Relaxed structures: C20H16Br2

Hydrostatic pressure was applied to C20H16Br2. The atoms and the lattice relaxed at each pressure.

C20H16Br2 (P-1), relaxed in HSE06+D3 (VASP):
{"group": "P-1", "cell": {"a": 4.419, "b": 7.518, "c": 12.511, "alpha": 95.61, "beta": 99.11, "gamma": 96.58}, "sites": [["Br", "2i", 0.2504, 0.342, 0.1036], ["C", "2i", 0.1324, 0.5463, 0.1924], ["C", "2i", 0.1439, 0.0096, 0.7233], ["C", "2i", 0.1975, 0.1254, 0.6469], ["C", "2i", 0.3225, 0.0407, 0.8267], ["C", "2i", 0.3923, 0.6952, 0.2243], ["C", "2i", 0.4262, 0.2749, 0.6712], ["C", "2i", 0.4469, 0.8138, 0.1484], ["C", "2i", 0.4622, 0.5779, 0.601], ["C", "2i", 0.4679, 0.3921, 0.5849], ["C", "2i", 0.4944, 0.6834, 0.5178], ["H", "2i", 0.0399, 0.1028, 0.2969], ["H", "2i", 0.0532, 0.1047, 0.5671], ["H", "2i", 0.0555, 0.4889, 0.2612], ["H", "2i", 0.0614, 0.4141, 0.8606], ["H", "2i", 0.2804, 0.9513, 0.887], ["H", "2i", 0.3023, 0.7898, 0.0685], ["H", "2i", 0.4287, 0.6413, 0.6791], ["H", "2i", 0.4849, 0.8271, 0.5326]]}

C20H16Br2 (P-1), relaxed in rVV10 (our DFT code):
{"group": "P-1", "cell": {"a": 4.213, "b": 7.572, "c": 12.491, "alpha": 94.98, "beta": 99.24, "gamma": 96.41}, "sites": [["Br", "2i", 0.2671, 0.3376, 0.1011], ["C", "2i", 0.1231, 0.5463, 0.1879], ["C", "2i", 0.1397, 0.001, 0.7244], ["C", "2i", 0.1945, 0.118, 0.6471], ["C", "2i", 0.319, 0.0351, 0.8301], ["C", "2i", 0.3898, 0.6963, 0.2207], ["C", "2i", 0.4253, 0.2718, 0.6726], ["C", "2i", 0.4465, 0.816, 0.1438], ["C", "2i", 0.4604, 0.5761, 0.602], ["C", "2i", 0.4675, 0.3903, 0.5857], ["C", "2i", 0.4928, 0.6832, 0.518], ["H", "2i", 0.0379, 0.4858, 0.256], ["H", "2i", 0.0467, 0.1143, 0.2967], ["H", "2i", 0.048, 0.0954, 0.5657], ["H", "2i", 0.078, 0.42, 0.87], ["H", "2i", 0.2737, 0.9452, 0.8909], ["H", "2i", 0.2994, 0.7901, 0.0625], ["H", "2i", 0.425, 0.638, 0.6806], ["H", "2i", 0.4812, 0.8264, 0.5328]]}

C20H16Br2 (P-1), relaxed in r2SCAN+D3(BJ) (our DFT code):
{"group": "P-1", "cell": {"a": 4.248, "b": 7.508, "c": 12.502, "alpha": 95.01, "beta": 98.93, "gamma": 95.96}, "sites": [["Br", "2i", 0.2617, 0.3424, 0.102], ["C", "2i", 0.1264, 0.5473, 0.1907], ["C", "2i", 0.14, 0.0055, 0.7251], ["C", "2i", 0.195, 0.1216, 0.6479], ["C", "2i", 0.3184, 0.0384, 0.8294], ["C", "2i", 0.3915, 0.6959, 0.2226], ["C", "2i", 0.4253, 0.2733, 0.6721], ["C", "2i", 0.4482, 0.8146, 0.1458], ["C", "2i", 0.4676, 0.3911, 0.5854], ["C", "2i", 0.4701, 0.578, 0.602], ["C", "2i", 0.4975, 0.3156, 0.4817], ["H", "2i", 0.0451, 0.4868, 0.2586], ["H", "2i", 0.0457, 0.1081, 0.295], ["H", "2i", 0.0496, 0.1001, 0.5676], ["H", "2i", 0.0731, 0.4146, 0.8643], ["H", "2i", 0.2737, 0.9491, 0.8902], ["H", "2i", 0.3027, 0.7892, 0.0655], ["H", "2i", 0.4418, 0.641, 0.6807], ["H", "2i", 0.4986, 0.8285, 0.5332]]}

C20H16Br2 (P-1), relaxed in r2SCAN+D4 (our DFT code):
{"group": "P-1", "cell": {"a": 4.305, "b": 7.505, "c": 12.497, "alpha": 95.66, "beta": 98.5, "gamma": 95.98}, "sites": [["Br", "2i", 0.2572, 0.3423, 0.1008], ["C", "2i", 0.1282, 0.5477, 0.1923], ["C", "2i", 0.1405, 0.008, 0.7239], ["C", "2i", 0.195, 0.1239, 0.6473], ["C", "2i", 0.3193, 0.0397, 0.8276], ["C", "2i", 0.3918, 0.6955, 0.2239], ["C", "2i", 0.4253, 0.2745, 0.6714], ["C", "2i", 0.448, 0.8142, 0.1476], ["C", "2i", 0.4677, 0.3918, 0.5851], ["C", "2i", 0.4707, 0.5789, 0.6025], ["C", "2i", 0.4971, 0.3153, 0.481], ["H", "2i", 0.0449, 0.1048, 0.296], ["H", "2i", 0.0496, 0.4871, 0.2603], ["H", "2i", 0.0499, 0.1032, 0.5675], ["H", "2i", 0.0691, 0.4133, 0.8612], ["H", "2i", 0.2757, 0.9502, 0.888], ["H", "2i", 0.3026, 0.7896, 0.0678], ["H", "2i", 0.443, 0.6427, 0.6817], ["H", "2i", 0.4993, 0.8292, 0.5345]]}

C20H16Br2 (P-1), at 1.5 GPa, relaxed in HSE06+D3 (VASP):
{"group": "P-1", "cell": {"a": 4.166, "b": 7.299, "c": 12.266, "alpha": 95.94, "beta": 98.73, "gamma": 96.01}, "sites": [["Br", "2i", 0.2621, 0.3401, 0.0973], ["C", "2i", 0.1246, 0.5457, 0.1887], ["C", "2i", 0.1272, 0.9936, 0.7254], ["C", "2i", 0.182, 0.1122, 0.6475], ["C", "2i", 0.3128, 0.0274, 0.8308], ["C", "2i", 0.3922, 0.7009, 0.2213], ["C", "2i", 0.4184, 0.2671, 0.6725], ["C", "2i", 0.4471, 0.8225, 0.1439], ["C", "2i", 0.4528, 0.5792, 0.6027], ["C", "2i", 0.4621, 0.3882, 0.5853], ["C", "2i", 0.4909, 0.6886, 0.519], ["H", "2i", 0.0302, 0.0908, 0.5665], ["H", "2i", 0.0466, 0.4847, 0.2587], ["H", "2i", 0.0647, 0.1222, 0.295], ["H", "2i", 0.083, 0.4156, 0.8648], ["H", "2i", 0.2672, 0.9367, 0.8924], ["H", "2i", 0.2946, 0.797, 0.0629], ["H", "2i", 0.412, 0.6437, 0.6822], ["H", "2i", 0.4785, 0.8363, 0.5348]]}

C20H16Br2 (P-1), at 1.5 GPa, relaxed in rVV10 (our DFT code):
{"group": "P-1", "cell": {"a": 4.016, "b": 7.392, "c": 12.307, "alpha": 83.66, "beta": 80.64, "gamma": 84.34}, "sites": [["Br", "2i", 0.1801, 0.6613, 0.0988], ["C", "2i", 0.026, 0.6873, 0.4815], ["C", "2i", 0.0663, 0.5492, 0.815], ["C", "2i", 0.1251, 0.3862, 0.4139], ["C", "2i", 0.1495, 0.5761, 0.3972], ["C", "2i", 0.1742, 0.2971, 0.2179], ["C", "2i", 0.2565, 0.264, 0.3261], ["C", "2i", 0.3107, 0.1756, 0.139], ["C", "2i", 0.3979, 0.0126, 0.7275], ["C", "2i", 0.4663, 0.1062, 0.3517], ["C", "2i", 0.4727, 0.9759, 0.8352], ["H", "2i", 0.0533, 0.8338, 0.4663], ["H", "2i", 0.218, 0.5832, 0.8745], ["H", "2i", 0.2233, 0.4868, 0.746], ["H", "2i", 0.2263, 0.1302, 0.7067], ["H", "2i", 0.2406, 0.2027, 0.0565], ["H", "2i", 0.2695, 0.6383, 0.3178], ["H", "2i", 0.3595, 0.0655, 0.8979], ["H", "2i", 0.4647, 0.9171, 0.5656]]}

C20H16Br2 (P-1), at 1.5 GPa, relaxed in r2SCAN+D3(BJ) (our DFT code):
{"group": "P-1", "cell": {"a": 4.005, "b": 7.341, "c": 12.309, "alpha": 94.26, "beta": 99.31, "gamma": 95.43}, "sites": [["Br", "2i", 0.2752, 0.3428, 0.0995], ["C", "2i", 0.1194, 0.549, 0.1864], ["C", "2i", 0.1271, 0.9892, 0.7283], ["C", "2i", 0.1838, 0.1074, 0.649], ["C", "2i", 0.3081, 0.026, 0.8351], ["C", "2i", 0.3925, 0.7023, 0.2188], ["C", "2i", 0.4184, 0.2647, 0.6737], ["C", "2i", 0.4505, 0.8231, 0.1399], ["C", "2i", 0.4616, 0.577, 0.6028], ["C", "2i", 0.4619, 0.3865, 0.5859], ["C", "2i", 0.5, 0.312, 0.4814], ["H", "2i", 0.0331, 0.4863, 0.2552], ["H", "2i", 0.0333, 0.0844, 0.567], ["H", "2i", 0.0646, 0.1279, 0.2919], ["H", "2i", 0.092, 0.4139, 0.8712], ["H", "2i", 0.2582, 0.9367, 0.8979], ["H", "2i", 0.2995, 0.7954, 0.0581], ["H", "2i", 0.4268, 0.6395, 0.6821], ["H", "2i", 0.494, 0.8349, 0.5338]]}

C20H16Br2 (P-1), at 1.5 GPa, relaxed in r2SCAN+D4 (our DFT code):
{"group": "P-1", "cell": {"a": 4.039, "b": 7.33, "c": 12.311, "alpha": 94.61, "beta": 98.97, "gamma": 95.53}, "sites": [["Br", "2i", 0.2724, 0.3426, 0.0987], ["C", "2i", 0.1196, 0.5484, 0.1874], ["C", "2i", 0.128, 0.9906, 0.7283], ["C", "2i", 0.1843, 0.1087, 0.6492], ["C", "2i", 0.3099, 0.0269, 0.8346], ["C", "2i", 0.3916, 0.7017, 0.2196], ["C", "2i", 0.4192, 0.2656, 0.6736], ["C", "2i", 0.449, 0.8224, 0.1409], ["C", "2i", 0.4624, 0.387, 0.5859], ["C", "2i", 0.4637, 0.5779, 0.6031], ["C", "2i", 0.4985, 0.3116, 0.4811], ["H", "2i", 0.0336, 0.0859, 0.5677], ["H", "2i", 0.0355, 0.4852, 0.2564], ["H", "2i", 0.0638, 0.1261, 0.2916], ["H", "2i", 0.0908, 0.4141, 0.8689], ["H", "2i", 0.261, 0.9375, 0.8972], ["H", "2i", 0.2978, 0.7951, 0.0594], ["H", "2i", 0.4306, 0.6412, 0.6827], ["H", "2i", 0.4967, 0.8357, 0.5343]]}

C20H16Br2 (P-1), at 3 GPa, relaxed in HSE06+D3 (VASP):
{"group": "P-1", "cell": {"a": 3.993, "b": 7.21, "c": 12.148, "alpha": 95.31, "beta": 99.0, "gamma": 95.65}, "sites": [["Br", "2i", 0.2733, 0.3416, 0.096], ["C", "2i", 0.117, 0.9832, 0.7274], ["C", "2i", 0.1215, 0.5469, 0.1861], ["C", "2i", 0.1728, 0.1028, 0.648], ["C", "2i", 0.3041, 0.02, 0.8346], ["C", "2i", 0.3948, 0.7048, 0.219], ["C", "2i", 0.4119, 0.2615, 0.6733], ["C", "2i", 0.4488, 0.5781, 0.6033], ["C", "2i", 0.4505, 0.8273, 0.1401], ["C", "2i", 0.4569, 0.3851, 0.5854], ["C", "2i", 0.4923, 0.6906, 0.5194], ["H", "2i", 0.0172, 0.0799, 0.5659], ["H", "2i", 0.0397, 0.4845, 0.2565], ["H", "2i", 0.0787, 0.135, 0.2931], ["H", "2i", 0.0946, 0.4152, 0.8694], ["H", "2i", 0.2545, 0.9297, 0.8976], ["H", "2i", 0.2942, 0.7999, 0.0579], ["H", "2i", 0.4052, 0.6421, 0.6832], ["H", "2i", 0.4805, 0.8398, 0.5356]]}

C20H16Br2 (P-1), at 3 GPa, relaxed in rVV10 (our DFT code):
{"group": "P-1", "cell": {"a": 3.892, "b": 7.287, "c": 12.166, "alpha": 84.12, "beta": 81.32, "gamma": 84.88}, "sites": [["Br", "2i", 0.188, 0.661, 0.0977], ["C", "2i", 0.0253, 0.6899, 0.481], ["C", "2i", 0.067, 0.5507, 0.8164], ["C", "2i", 0.131, 0.3836, 0.4141], ["C", "2i", 0.1549, 0.5761, 0.3968], ["C", "2i", 0.1779, 0.2936, 0.2165], ["C", "2i", 0.2638, 0.2594, 0.3258], ["C", "2i", 0.3158, 0.1716, 0.1363], ["C", "2i", 0.3861, 0.0203, 0.7293], ["C", "2i", 0.4616, 0.9812, 0.8383], ["C", "2i", 0.476, 0.0989, 0.3513], ["H", "2i", 0.0523, 0.8384, 0.4654], ["H", "2i", 0.2104, 0.1394, 0.7086], ["H", "2i", 0.2248, 0.5851, 0.8769], ["H", "2i", 0.226, 0.4874, 0.7467], ["H", "2i", 0.2424, 0.1999, 0.053], ["H", "2i", 0.2791, 0.6385, 0.3171], ["H", "2i", 0.3433, 0.0698, 0.9024], ["H", "2i", 0.4519, 0.9253, 0.5652]]}

C20H16Br2 (P-1), at 3 GPa, relaxed in r2SCAN+D3(BJ) (our DFT code):
{"group": "P-1", "cell": {"a": 3.876, "b": 7.231, "c": 12.161, "alpha": 84.35, "beta": 81.29, "gamma": 85.07}, "sites": [["Br", "2i", 0.1842, 0.6577, 0.098], ["C", "2i", 0.0186, 0.6906, 0.4808], ["C", "2i", 0.0684, 0.5497, 0.8153], ["C", "2i", 0.1296, 0.3839, 0.4142], ["C", "2i", 0.1471, 0.577, 0.3967], ["C", "2i", 0.1766, 0.2945, 0.2173], ["C", "2i", 0.2621, 0.2601, 0.3258], ["C", "2i", 0.3146, 0.1732, 0.137], ["C", "2i", 0.3878, 0.0189, 0.7301], ["C", "2i", 0.463, 0.9794, 0.8384], ["C", "2i", 0.4744, 0.0997, 0.3506], ["H", "2i", 0.0402, 0.8396, 0.4652], ["H", "2i", 0.2119, 0.1377, 0.7102], ["H", "2i", 0.2254, 0.4858, 0.7458], ["H", "2i", 0.2286, 0.5868, 0.8739], ["H", "2i", 0.2419, 0.2025, 0.0543], ["H", "2i", 0.2658, 0.6397, 0.317], ["H", "2i", 0.3455, 0.0676, 0.9025], ["H", "2i", 0.4537, 0.9245, 0.5666]]}

C20H16Br2 (P-1), at 3 GPa, relaxed in r2SCAN+D4 (our DFT code):
{"group": "P-1", "cell": {"a": 3.904, "b": 7.215, "c": 12.188, "alpha": 83.97, "beta": 80.83, "gamma": 84.98}, "sites": [["Br", "2i", 0.1828, 0.6578, 0.097], ["C", "2i", 0.0175, 0.6912, 0.4805], ["C", "2i", 0.0694, 0.5491, 0.8143], ["C", "2i", 0.1291, 0.3843, 0.4142], ["C", "2i", 0.1455, 0.578, 0.3964], ["C", "2i", 0.1751, 0.295, 0.218], ["C", "2i", 0.2614, 0.2607, 0.326], ["C", "2i", 0.3126, 0.1736, 0.1379], ["C", "2i", 0.3876, 0.0178, 0.7301], ["C", "2i", 0.4644, 0.9788, 0.8378], ["C", "2i", 0.4748, 0.1008, 0.3504], ["H", "2i", 0.0381, 0.8408, 0.4646], ["H", "2i", 0.2108, 0.1361, 0.7104], ["H", "2i", 0.2243, 0.4846, 0.7448], ["H", "2i", 0.2299, 0.5866, 0.8718], ["H", "2i", 0.2391, 0.2024, 0.0556], ["H", "2i", 0.2628, 0.6414, 0.3163], ["H", "2i", 0.3478, 0.0671, 0.9018], ["H", "2i", 0.4526, 0.9231, 0.5671]]}

C20H16Br2 (P-1), at 6 GPa, relaxed in HSE06+D3 (VASP):
{"group": "P-1", "cell": {"a": 3.772, "b": 7.082, "c": 11.955, "alpha": 84.06, "beta": 81.61, "gamma": 85.42}, "sites": [["Br", "2i", 0.1899, 0.6589, 0.0957], ["C", "2i", 0.0233, 0.6939, 0.4799], ["C", "2i", 0.0678, 0.5483, 0.8166], ["C", "2i", 0.1365, 0.3813, 0.4146], ["C", "2i", 0.1584, 0.5777, 0.396], ["C", "2i", 0.1797, 0.2916, 0.2162], ["C", "2i", 0.2693, 0.2552, 0.3258], ["C", "2i", 0.3178, 0.17, 0.1345], ["C", "2i", 0.3756, 0.027, 0.7314], ["C", "2i", 0.453, 0.9846, 0.8411], ["C", "2i", 0.4856, 0.092, 0.3507], ["H", "2i", 0.0479, 0.8457, 0.4631], ["H", "2i", 0.1947, 0.1477, 0.7115], ["H", "2i", 0.2254, 0.4846, 0.7454], ["H", "2i", 0.2371, 0.5868, 0.8749], ["H", "2i", 0.2404, 0.2012, 0.0508], ["H", "2i", 0.2851, 0.6415, 0.3155], ["H", "2i", 0.3305, 0.0714, 0.9068], ["H", "2i", 0.4376, 0.9339, 0.5655]]}

C20H16Br2 (P-1), at 6 GPa, relaxed in r2SCAN+D3(BJ) (our DFT code):
{"group": "P-1", "cell": {"a": 3.717, "b": 7.081, "c": 11.953, "alpha": 84.53, "beta": 82.04, "gamma": 85.76}, "sites": [["Br", "2i", 0.1949, 0.6584, 0.0956], ["C", "2i", 0.0191, 0.6944, 0.4794], ["C", "2i", 0.0701, 0.5503, 0.8163], ["C", "2i", 0.1389, 0.3804, 0.4148], ["C", "2i", 0.1571, 0.5772, 0.396], ["C", "2i", 0.18, 0.2903, 0.2164], ["C", "2i", 0.2733, 0.254, 0.326], ["C", "2i", 0.3181, 0.1687, 0.1341], ["C", "2i", 0.3716, 0.0292, 0.7321], ["C", "2i", 0.4498, 0.9857, 0.842], ["C", "2i", 0.4892, 0.0896, 0.3505], ["H", "2i", 0.0414, 0.8462, 0.4627], ["H", "2i", 0.1883, 0.1497, 0.7128], ["H", "2i", 0.228, 0.4849, 0.7458], ["H", "2i", 0.2383, 0.2002, 0.0506], ["H", "2i", 0.2396, 0.5878, 0.8759], ["H", "2i", 0.283, 0.6404, 0.3155], ["H", "2i", 0.326, 0.0717, 0.9081], ["H", "2i", 0.4323, 0.9361, 0.5657]]}
